Relaxed structures: Cs2PbSnBr6

A uniaxial stress strained Cs2PbSnBr6 along [001]. Positive strain is tensile. The atoms and the rest of the lattice relaxed, so that the only stress is the imposed one.

Cs2PbSnBr6 (Fm-3m), unstable to distortion according to a learned potential, relaxed in r2SCAN (VASP):
{"group": "Fm-3m", "cell": {"a": 11.764}, "sites": [["Br", "24e", 0, 0, 0.2525], ["Cs", "8c", 0.25, 0.25, 0.25], ["Pb", "4a", 0, 0, 0], ["Sn", "4b", 0, 0, 0.5]]}

Cs2PbSnBr6 (Fm-3m), unstable to distortion according to a learned potential, relaxed in PBEsol (GPAW):
{"group": "Fm-3m", "cell": {"a": 11.63}, "sites": [["Br", "24e", 0, 0, 0.2526], ["Cs", "8c", 0.25, 0.25, 0.25], ["Pb", "4a", 0, 0, 0], ["Sn", "4b", 0, 0, 0.5]]}

Cs2PbSnBr6 (Fm-3m), unstable to distortion according to a learned potential, relaxed in LDA (SIESTA):
{"group": "Fm-3m", "cell": {"a": 11.465}, "sites": [["Br", "24e", 0, 0, 0.2526], ["Cs", "8c", 0.25, 0.25, 0.25], ["Pb", "4a", 0, 0, 0], ["Sn", "4b", 0, 0, 0.5]]}

Cs2PbSnBr6 (Fm-3m), -0.8% uniaxial strain along [001], relaxed in r2SCAN (VASP):
{"group": "I4/mmm", "cell": {"a": 8.327, "c": 11.669}, "sites": [["Br", "4e", 0, 0, 0.2526], ["Br", "8h", 0.2475, 0.2475, 0.5], ["Cs", "4d", 0, 0.5, 0.25], ["Pb", "2a", 0, 0, 0], ["Sn", "2b", 0, 0, 0.5]]}

Cs2PbSnBr6 (Fm-3m), -0.8% uniaxial strain along [001], relaxed in PBEsol (GPAW):
{"group": "I4/mmm", "cell": {"a": 8.231, "c": 11.541}, "sites": [["Br", "4e", 0, 0, 0.2526], ["Br", "8h", 0.2474, 0.2474, 0.5], ["Cs", "4d", 0, 0.5, 0.25], ["Pb", "2a", 0, 0, 0], ["Sn", "2b", 0, 0, 0.5]]}

Cs2PbSnBr6 (Fm-3m), -0.8% uniaxial strain along [001], relaxed in LDA (SIESTA):
{"group": "I4/mmm", "cell": {"a": 8.113, "c": 11.373}, "sites": [["Br", "4e", 0, 0, 0.2526], ["Br", "8h", 0.2474, 0.2474, 0.5], ["Cs", "4d", 0, 0.5, 0.25], ["Pb", "2a", 0, 0, 0], ["Sn", "2b", 0, 0, 0.5]]}

Cs2PbSnBr6 (Fm-3m), +0.8% uniaxial strain along [001], relaxed in r2SCAN (VASP):
{"group": "I4/mmm", "cell": {"a": 8.31, "c": 11.857}, "sites": [["Br", "4e", 0, 0, 0.2525], ["Br", "8h", 0.2474, 0.2474, 0.5], ["Cs", "4d", 0, 0.5, 0.25], ["Pb", "2a", 0, 0, 0], ["Sn", "2b", 0, 0, 0.5]]}

Cs2PbSnBr6 (Fm-3m), +0.8% uniaxial strain along [001], relaxed in PBEsol (GPAW):
{"group": "I4/mmm", "cell": {"a": 8.216, "c": 11.727}, "sites": [["Br", "4e", 0, 0, 0.2525], ["Br", "8h", 0.2474, 0.2474, 0.5], ["Cs", "4d", 0, 0.5, 0.25], ["Pb", "2a", 0, 0, 0], ["Sn", "2b", 0, 0, 0.5]]}

Cs2PbSnBr6 (Fm-3m), +0.8% uniaxial strain along [001], relaxed in LDA (SIESTA):
{"group": "I4/mmm", "cell": {"a": 8.1, "c": 11.556}, "sites": [["Br", "4e", 0, 0, 0.2525], ["Br", "8h", 0.2474, 0.2474, 0.5], ["Cs", "4d", 0, 0.5, 0.25], ["Pb", "2a", 0, 0, 0], ["Sn", "2b", 0, 0, 0.5]]}

Cs2PbSnBr6 (Fm-3m), +1.6% uniaxial strain along [001], relaxed in r2SCAN (VASP):
{"group": "I4/mmm", "cell": {"a": 8.302, "c": 11.951}, "sites": [["Br", "4e", 0, 0, 0.2524], ["Br", "8h", 0.2474, 0.2474, 0.5], ["Cs", "4d", 0, 0.5, 0.25], ["Pb", "2a", 0, 0, 0], ["Sn", "2b", 0, 0, 0.5]]}

Cs2PbSnBr6 (Fm-3m), +1.6% uniaxial strain along [001], relaxed in PBEsol (GPAW):
{"group": "I4/mmm", "cell": {"a": 8.208, "c": 11.82}, "sites": [["Br", "4e", 0, 0, 0.2525], ["Br", "8h", 0.2474, 0.2474, 0.5], ["Cs", "4d", 0, 0.5, 0.25], ["Pb", "2a", 0, 0, 0], ["Sn", "2b", 0, 0, 0.5]]}

Cs2PbSnBr6 (Fm-3m), +1.6% uniaxial strain along [001], relaxed in LDA (SIESTA):
{"group": "I4/mmm", "cell": {"a": 8.094, "c": 11.648}, "sites": [["Br", "4e", 0, 0, 0.2525], ["Br", "8h", 0.2474, 0.2474, 0.5], ["Cs", "4d", 0, 0.5, 0.25], ["Pb", "2a", 0, 0, 0], ["Sn", "2b", 0, 0, 0.5]]}

Cs2PbSnBr6 (Fm-3m), +1.6% uniaxial strain along [001], other dimensions held, relaxed in r2SCAN (VASP):
{"group": "I4/mmm", "cell": {"a": 8.317, "c": 11.951}, "sites": [["Br", "4e", 0, 0, 0.2524], ["Br", "8h", 0.2474, 0.2474, 0.5], ["Cs", "4d", 0, 0.5, 0.25], ["Pb", "2a", 0, 0, 0], ["Sn", "2b", 0, 0, 0.5]]}

Cs2PbSnBr6 (Fm-3m), +1.6% uniaxial strain along [001], other dimensions held, relaxed in PBEsol (GPAW):
{"group": "I4/mmm", "cell": {"a": 8.224, "c": 11.82}, "sites": [["Br", "4e", 0, 0, 0.2525], ["Br", "8h", 0.2474, 0.2474, 0.5], ["Cs", "4d", 0, 0.5, 0.25], ["Pb", "2a", 0, 0, 0], ["Sn", "2b", 0, 0, 0.5]]}

Cs2PbSnBr6 (Fm-3m), +1.6% uniaxial strain along [001], other dimensions held, relaxed in LDA (SIESTA):
{"group": "I4/mmm", "cell": {"a": 8.107, "c": 11.648}, "sites": [["Br", "4e", 0, 0, 0.2525], ["Br", "8h", 0.2474, 0.2474, 0.5], ["Cs", "4d", 0, 0.5, 0.25], ["Pb", "2a", 0, 0, 0], ["Sn", "2b", 0, 0, 0.5]]}
